Relaxed structures: Sc3Cd2In

Biaxial strain was applied to Sc3Cd2In in the (100) plane. Positive strain is tensile. The atoms and the rest of the lattice relaxed, so that the only stress is the imposed one.

Sc3Cd2In (P4/mmm), relaxed in r2SCAN (VASP):
{"group": "P4/mmm", "cell": {"a": 3.53, "c": 10.617}, "sites": [["Cd", "2h", 0.5, 0.5, 0.1633], ["In", "1d", 0.5, 0.5, 0.5], ["Sc", "1a", 0, 0, 0], ["Sc", "2g", 0, 0, 0.33]]}

Sc3Cd2In (P4/mmm), relaxed in PBEsol (VASP):
{"group": "P4/mmm", "cell": {"a": 3.493, "c": 10.491}, "sites": [["Cd", "2h", 0.5, 0.5, 0.1636], ["In", "1d", 0.5, 0.5, 0.5], ["Sc", "1a", 0, 0, 0], ["Sc", "2g", 0, 0, 0.33]]}

Sc3Cd2In (P4/mmm), relaxed in BEEF-vdW (VASP):
{"group": "P4/mmm", "cell": {"a": 3.565, "c": 10.682}, "sites": [["Cd", "2h", 0.5, 0.5, 0.1641], ["In", "1d", 0.5, 0.5, 0.5], ["Sc", "1a", 0, 0, 0], ["Sc", "2g", 0, 0, 0.3309]]}

Sc3Cd2In (P4/mmm), -1.2% biaxial strain in the (100) plane, relaxed in r2SCAN (VASP):
{"group": "Pmmm", "cell": {"a": 3.488, "b": 3.594, "c": 10.487}, "sites": [["Cd", "2t", 0.5, 0.5, 0.1638], ["In", "1h", 0.5, 0.5, 0.5], ["Sc", "1a", 0, 0, 0], ["Sc", "2q", 0, 0, 0.3303]]}

Sc3Cd2In (P4/mmm), -1.2% biaxial strain in the (100) plane, relaxed in PBEsol (VASP):
{"group": "Pmmm", "cell": {"a": 3.451, "b": 3.559, "c": 10.363}, "sites": [["Cd", "2t", 0.5, 0.5, 0.1642], ["In", "1h", 0.5, 0.5, 0.5], ["Sc", "1a", 0, 0, 0], ["Sc", "2q", 0, 0, 0.3303]]}

Sc3Cd2In (P4/mmm), -1.2% biaxial strain in the (100) plane, relaxed in BEEF-vdW (VASP):
{"group": "Pmmm", "cell": {"a": 3.522, "b": 3.631, "c": 10.554}, "sites": [["Cd", "2t", 0.5, 0.5, 0.1645], ["In", "1h", 0.5, 0.5, 0.5], ["Sc", "1a", 0, 0, 0], ["Sc", "2q", 0, 0, 0.3312]]}

Sc3Cd2In (P4/mmm), +1.2% biaxial strain in the (100) plane, relaxed in r2SCAN (VASP):
{"group": "Pmmm", "cell": {"a": 3.473, "b": 3.573, "c": 10.742}, "sites": [["Cd", "2t", 0.5, 0.5, 0.1628], ["In", "1h", 0.5, 0.5, 0.5], ["Sc", "1a", 0, 0, 0], ["Sc", "2q", 0, 0, 0.3298]]}

Sc3Cd2In (P4/mmm), +1.2% biaxial strain in the (100) plane, relaxed in PBEsol (VASP):
{"group": "Pmmm", "cell": {"a": 3.431, "b": 3.535, "c": 10.615}, "sites": [["Cd", "2t", 0.5, 0.5, 0.1631], ["In", "1h", 0.5, 0.5, 0.5], ["Sc", "1a", 0, 0, 0], ["Sc", "2q", 0, 0, 0.3298]]}

Sc3Cd2In (P4/mmm), +1.2% biaxial strain in the (100) plane, relaxed in BEEF-vdW (VASP):
{"group": "Pmmm", "cell": {"a": 3.502, "b": 3.608, "c": 10.811}, "sites": [["Cd", "2t", 0.5, 0.5, 0.1637], ["In", "1h", 0.5, 0.5, 0.5], ["Sc", "1a", 0, 0, 0], ["Sc", "2q", 0, 0, 0.3307]]}

Sc3Cd2In (P4/mmm), +2.4% biaxial strain in the (100) plane, relaxed in r2SCAN (VASP):
{"group": "Pmmm", "cell": {"a": 3.42, "b": 3.615, "c": 10.87}, "sites": [["Cd", "2t", 0.5, 0.5, 0.1623], ["In", "1h", 0.5, 0.5, 0.5], ["Sc", "1a", 0, 0, 0], ["Sc", "2q", 0, 0, 0.3296]]}

Sc3Cd2In (P4/mmm), +2.4% biaxial strain in the (100) plane, relaxed in PBEsol (VASP):
{"group": "Pmmm", "cell": {"a": 3.379, "b": 3.577, "c": 10.741}, "sites": [["Cd", "2t", 0.5, 0.5, 0.1626], ["In", "1h", 0.5, 0.5, 0.5], ["Sc", "1a", 0, 0, 0], ["Sc", "2q", 0, 0, 0.3296]]}

Sc3Cd2In (P4/mmm), +2.4% biaxial strain in the (100) plane, relaxed in BEEF-vdW (VASP):
{"group": "Pmmm", "cell": {"a": 3.448, "b": 3.65, "c": 10.939}, "sites": [["Cd", "2t", 0.5, 0.5, 0.1634], ["In", "1h", 0.5, 0.5, 0.5], ["Sc", "1a", 0, 0, 0], ["Sc", "2q", 0, 0, 0.3307]]}

Sc3Cd2In (P4/mmm), +2.4% biaxial strain in the (100) plane, other dimensions held, relaxed in r2SCAN (VASP):
{"group": "Pmmm", "cell": {"a": 3.531, "b": 3.615, "c": 10.87}, "sites": [["Cd", "2t", 0.5, 0.5, 0.1625], ["In", "1h", 0.5, 0.5, 0.5], ["Sc", "1a", 0, 0, 0], ["Sc", "2q", 0, 0, 0.3298]]}

Sc3Cd2In (P4/mmm), +2.4% biaxial strain in the (100) plane, other dimensions held, relaxed in PBEsol (VASP):
{"group": "Pmmm", "cell": {"a": 3.493, "b": 3.577, "c": 10.741}, "sites": [["Cd", "2t", 0.5, 0.5, 0.1628], ["In", "1h", 0.5, 0.5, 0.5], ["Sc", "1a", 0, 0, 0], ["Sc", "2q", 0, 0, 0.3298]]}

Sc3Cd2In (P4/mmm), +2.4% biaxial strain in the (100) plane, other dimensions held, relaxed in BEEF-vdW (VASP):
{"group": "Pmmm", "cell": {"a": 3.565, "b": 3.65, "c": 10.939}, "sites": [["Cd", "2t", 0.5, 0.5, 0.1635], ["In", "1h", 0.5, 0.5, 0.5], ["Sc", "1a", 0, 0, 0], ["Sc", "2q", 0, 0, 0.3308]]}
